Relaxed structures: ScBiSe

One point defect at a time was put into ScBiSe: Bi-on-Se antisite; O interstitial; H interstitial. The perfect cell has 24 atoms. Its lattice was held, and the atoms relaxed.

ScBiSe (P4/nmm), relaxed in PBEsol:
{"group": "P4/nmm", "origin": 2, "cell": {"a": 3.818, "c": 10.052}, "sites": [["Bi", "2c", 0.25, 0.25, 0.0742], ["Sc", "2c", 0.25, 0.25, 0.3841], ["Se", "2c", 0.25, 0.25, 0.6503]]}

A neutral Bi-on-Se antisite in ScBiSe (P4/nmm), 24-atom cell, relaxed in r2SCAN:
{"group": "I4mm", "cell": {"a": 7.775, "c": 20.39}, "sites": [["Bi", "2a", 0, 0, 0.0372], ["Bi", "2a", 0, 0, 0.3367], ["Bi", "2a", 0, 0, 0.5341], ["Bi", "4b", 0, 0.5, 0.0346], ["Bi", "8c", 0.2475, 0.2475, 0.9652], ["Sc", "2a", 0, 0, 0.1898], ["Sc", "2a", 0, 0, 0.6865], ["Sc", "4b", 0, 0.5, 0.1876], ["Sc", "8c", 0.2432, 0.2432, 0.81], ["Se", "2a", 0, 0, 0.8199], ["Se", "4b", 0, 0.5, 0.3197], ["Se", "8c", 0.25, 0.25, 0.1778]]}

A neutral Bi-on-Se antisite in ScBiSe (P4/nmm), 24-atom cell, relaxed in PBEsol:
{"group": "I4mm", "cell": {"a": 7.635, "c": 20.103}, "sites": [["Bi", "2a", 0, 0, 0.0399], ["Bi", "2a", 0, 0, 0.3411], ["Bi", "2a", 0, 0, 0.5358], ["Bi", "4b", 0, 0.5, 0.0368], ["Bi", "8c", 0.2468, 0.2468, 0.9629], ["Sc", "2a", 0, 0, 0.1928], ["Sc", "2a", 0, 0, 0.6891], ["Sc", "4b", 0, 0.5, 0.1905], ["Sc", "8c", 0.2425, 0.2425, 0.8071], ["Se", "2a", 0, 0, 0.8233], ["Se", "4b", 0, 0.5, 0.3234], ["Se", "8c", 0.2497, 0.2497, 0.1742]]}

A neutral O interstitial in ScBiSe (P4/nmm), 24-atom cell, relaxed in r2SCAN:
{"group": "I-4m2", "cell": {"a": 7.775, "c": 20.39}, "sites": [["Bi", "8i", 0, 0.2423, 0.2825], ["Bi", "8i", 0, 0.253, 0.7874], ["O", "2a", 0, 0, 0], ["Sc", "8i", 0, 0.2233, 0.9459], ["Sc", "8i", 0, 0.2447, 0.4364], ["Se", "8i", 0, 0.2572, 0.5679], ["Se", "8i", 0, 0.2758, 0.0843]]}

A neutral O interstitial in ScBiSe (P4/nmm), 24-atom cell, relaxed in PBEsol:
{"group": "I-4m2", "cell": {"a": 7.635, "c": 20.103}, "sites": [["Bi", "8i", 0, 0.2427, 0.2848], ["Bi", "8i", 0, 0.2534, 0.7893], ["O", "2a", 0, 0, 0], ["Sc", "8i", 0, 0.2279, 0.9468], ["Sc", "8i", 0, 0.2438, 0.4397], ["Se", "8i", 0, 0.2582, 0.572], ["Se", "8i", 0, 0.2752, 0.0871]]}

A neutral H interstitial in ScBiSe (P4/nmm), 24-atom cell, relaxed in r2SCAN:
{"group": "I-4m2", "cell": {"a": 7.775, "c": 20.39}, "sites": [["Bi", "8i", 0, 0.2454, 0.717], ["Bi", "8i", 0, 0.2528, 0.2134], ["H", "2a", 0, 0, 0], ["Sc", "8i", 0, 0.23, 0.0559], ["Sc", "8i", 0, 0.2465, 0.5633], ["Se", "8i", 0, 0.2559, 0.4315], ["Se", "8i", 0, 0.2636, 0.9212]]}

A neutral H interstitial in ScBiSe (P4/nmm), 24-atom cell, relaxed in PBEsol:
{"group": "I-4m2", "cell": {"a": 7.635, "c": 20.103}, "sites": [["Bi", "8i", 0, 0.2456, 0.7144], ["Bi", "8i", 0, 0.2529, 0.2112], ["H", "2a", 0, 0, 0], ["Sc", "8i", 0, 0.2354, 0.0537], ["Sc", "8i", 0, 0.2463, 0.5591], ["Se", "8i", 0, 0.2562, 0.4266], ["Se", "8i", 0, 0.2622, 0.9177]]}
